Relaxed structures: ZrCo2

The amount of Mo in ZrCo2 was varied, by putting it in place of one Co atom in cells of 24 and 6 atoms. In each cell the atoms and the lattice relaxed.

Mo substituting for Co in ZrCo2 (Fd-3m), 6.25% Mo, relaxed in PBEsol (GPAW):
{"group": "R-3m", "cell": {"a": 9.734, "c": 11.813}, "sites": [["Co", "9e", 0, 0.5, 0], ["Co", "18g", 0, 0.249, 0.5], ["Co", "18h", 0.0855, 0.171, 0.1661], ["Mo", "3a", 0, 0, 0], ["Zr", "6c", 0, 0, 0.3758], ["Zr", "18h", 0.0093, 0.5047, 0.3747]]}

Mo substituting for Co in ZrCo2 (Fd-3m), 25% Mo, relaxed in PBEsol (GPAW):
{"group": "R-3m", "cell": {"a": 5.034, "c": 11.773}, "sites": [["Co", "9d", 0, 0.5, 0.5], ["Mo", "3a", 0, 0, 0], ["Zr", "6c", 0, 0, 0.3733]]}
